Relaxed structures: WMo3S2Se4Te2

In WMo3S2Se4Te2, every W atom was replaced by Ti, Sn, Ta or Re. Each began in the structure of WMo3S2Se4Te2, and the atoms and the lattice relaxed within its symmetry.

WMo3S2Se4Te2 (P3m1), relaxed in rev-vdW-DF2 (VASP):
{"group": "P3m1", "cell": {"a": 3.324, "c": 26.237}, "sites": [["Mo", "1a", 0, 0, 0.491], ["Mo", "1b", "1/3", "2/3", 0.2523], ["Mo", "1b", "1/3", "2/3", 0.7383], ["S", "1a", 0, 0, 0.1944], ["S", "1a", 0, 0, 0.3102], ["Se", "1a", 0, 0, 0.6747], ["Se", "1a", 0, 0, 0.802], ["Se", "1b", "1/3", "2/3", 0.4274], ["Se", "1b", "1/3", "2/3", 0.5547], ["Te", "1b", "1/3", "2/3", 0.073], ["Te", "1b", "1/3", "2/3", 0.9271], ["W", "1a", 0, 0, 0]]}
